Relaxed structures: TaNbC2

In TaNbC2, every Ta atom was replaced by Si or V. Each began in the structure of TaNbC2, and the atoms and the lattice relaxed within its symmetry.

TaNbC2 (I41/amd), relaxed in BEEF-vdW (VASP):
{"group": "I4_1/amd", "origin": 2, "cell": {"a": 4.482, "c": 8.962}, "sites": [["C", "8e", 0, 0.25, 0.1267], ["Nb", "4a", 0, 0.25, 0.875], ["Ta", "4b", 0, 0.25, 0.375]]}

SiNbC2 (I41/amd), unstable to distortion according to a learned potential, relaxed in PBEsol (our DFT code):
{"group": "I4_1/amd", "origin": 2, "cell": {"a": 4.361, "c": 8.327}, "sites": [["C", "8e", 0, 0.25, 0.1429], ["Nb", "4a", 0, 0.25, 0.875], ["Si", "4b", 0, 0.25, 0.375]]}

SiNbC2 (I41/amd), unstable to distortion according to a learned potential, relaxed in BEEF-vdW (VASP):
{"group": "I4_1/amd", "origin": 2, "cell": {"a": 4.397, "c": 8.349}, "sites": [["C", "8e", 0, 0.25, 0.1441], ["Nb", "4a", 0, 0.25, 0.875], ["Si", "4b", 0, 0.25, 0.375]]}

VNbC2 (I41/amd), relaxed in PBEsol (our DFT code):
{"group": "I4_1/amd", "origin": 2, "cell": {"a": 4.314, "c": 8.575}, "sites": [["C", "8e", 0, 0.25, 0.1307], ["Nb", "4a", 0, 0.25, 0.875], ["V", "4b", 0, 0.25, 0.375]]}

VNbC2 (I41/amd), relaxed in BEEF-vdW (VASP):
{"group": "I4_1/amd", "origin": 2, "cell": {"a": 4.352, "c": 8.653}, "sites": [["C", "8e", 0, 0.25, 0.1303], ["Nb", "4a", 0, 0.25, 0.875], ["V", "4b", 0, 0.25, 0.375]]}

VNbC2 (I41/amd), held on the lattice of TaNbC2, relaxed in r2SCAN (our DFT code):
{"group": "I4_1/amd", "origin": 2, "cell": {"a": 4.472, "c": 8.944}, "sites": [["C", "8e", 0, 0.25, 0.1289], ["Nb", "4a", 0, 0.25, 0.875], ["V", "4b", 0, 0.25, 0.375]]}

VNbC2 (I41/amd), held on the lattice of TaNbC2, relaxed in PBEsol (our DFT code):
{"group": "I4_1/amd", "origin": 2, "cell": {"a": 4.445, "c": 8.889}, "sites": [["C", "8e", 0, 0.25, 0.1293], ["Nb", "4a", 0, 0.25, 0.875], ["V", "4b", 0, 0.25, 0.375]]}

VNbC2 (I41/amd), held on the lattice of TaNbC2, relaxed in BEEF-vdW (VASP):
{"group": "I4_1/amd", "origin": 2, "cell": {"a": 4.482, "c": 8.962}, "sites": [["C", "8e", 0, 0.25, 0.129], ["Nb", "4a", 0, 0.25, 0.875], ["V", "4b", 0, 0.25, 0.375]]}
